Crystal record: Cu2Cr3O7 (P21/m)

The starting structure is that of Li2Ti3O7 (P21/m), with Ti replaced by Cr, and Li replaced by Cu.

VASP relaxed the atoms and the lattice in PBE+U, with PBE PAW potentials (O, Cr_pv, Cu), a 520 eV cutoff, Gaussian smearing of 0.05 eV, U = 3.7 eV on Cr d and 3×6×3 k-points along the computed cell's own vectors. r2SCAN was run once at that geometry, with no U, from the same starting spins. Its potential for Cr has the 3p shell in the core. The spins are collinear and spin–orbit coupling is left out, so no moment has an orbital part. An atom's moment is the part within a sphere round it, so the atoms' moments needn't add up to the cell's. In a test, such moments on V to Ni lay typically 0.2 to 0.4 μB from measured ordered moments. In a test, a search of spin orders like the one below ended with antiparallel spins for three in four known antiferromagnets, and with parallel ones for seven in eight ferromagnets.

Computing times, on virtual CPUs of a shared Intel Xeon server
Method | k-points | Work | Runs | Total CPU time
PBE+U (VASP) | 3×6×3 | 1 cell of 24 atoms, relaxed | 6 | 12 h
r2SCAN (VASP) | 3×6×3 | 1 cell of 24 atoms, fixed geometry | 1 | 7.7 h
A total includes any relaxation, mostly from another method's geometry, and further runs for band edges, spin states, other properties or references, whose cells and meshes can differ.

A machine-learned potential finds that the relaxed structure, once disturbed, distorts and gains about 30 meV per atom or more. In a metal, r2SCAN tends to overstate moments. The PBE+U formation energy is against the pure elements, each relaxed by the same method but with no U on Cr. It includes the fitted corrections of Wang et al. (2021) that the Materials Project uses: −0.687 eV for each O and −1.999 eV for each Cr. In a test on known compounds, such values lay typically 0.05 eV per atom from measured enthalpies, and over 0.18 in one case of ten. It doesn't show whether the crystal is stable against other compounds.

The crystal is monoclinic (P21/m). Its 24-atom cell in POSCAR format:
Cu2Cr3O7
1.0
7.4039 0 -0.0145
0 3.8766 0
-1.2154 0 9.219
O Cr Cu
14 6 4
Direct
0.2658 0.75 0.1678
0.7342 0.25 0.8322
0.1777 0.75 0.4533
0.8223 0.25 0.5467
0.5101 0.75 0.6148
0.4899 0.25 0.3852
0.3602 0.75 0.8612
0.6398 0.25 0.1388
0.0156 0.75 0.7509
0.9844 0.25 0.2491
0.7888 0.75 0.335
0.2112 0.25 0.665
0.9096 0.75 0.0533
0.0904 0.25 0.9467
0.1462 0.75 0.96
0.8538 0.25 0.04
0.2518 0.75 0.6623
0.7482 0.25 0.3377
0.0335 0.75 0.2713
0.9665 0.25 0.7287
0.6153 0.75 0.8457
0.3847 0.25 0.1543
0.4202 0.75 0.3899
0.5798 0.25 0.6101

Spin moments in μB, in the same order of atoms:
PBE+U: −0.13 −0.13 −0.32 −0.32 −0.30 −0.30 −0.23 −0.23 −0.07 −0.07 −0.16 −0.16 −0.06 −0.06 2.88 2.88 2.60 2.60 2.80 2.80 −0.44 −0.44 −0.61 −0.61
r2SCAN: −0.09 −0.09 −0.27 −0.27 −0.29 −0.29 −0.19 −0.19 −0.02 −0.02 −0.07 −0.07 −0.02 −0.02 2.76 2.76 2.48 2.48 2.64 2.64 −0.42 −0.42 −0.62 −0.62

Property | Method and value
Net spin moment of the 24-atom cell | PBE+U gives 12.00 μB, r2SCAN gives 12.00 μB
Formation energy | PBE+U gives −1.654 eV/atom
Volume | PBE+U gives 11.02 Å³ per atom

In PBE+U the state given has antiparallel spins that don't cancel, and no gap or one of under 0.1 eV. Its spins started with sizes of 4 μB on Cr and 1 μB on Cu. The crystal was first relaxed from a start with parallel spins, and two other patterns of signs were then tried at that geometry. The first state is the one given. The nearest other had antiparallel spins that cancel, and lay 60 meV per atom of Cr or Cu above it. An order that wasn't tried may lie lower. The relaxation kept the symmetry of the atoms and their starting spins. Any distortions of under 0.02 Å were then averaged out.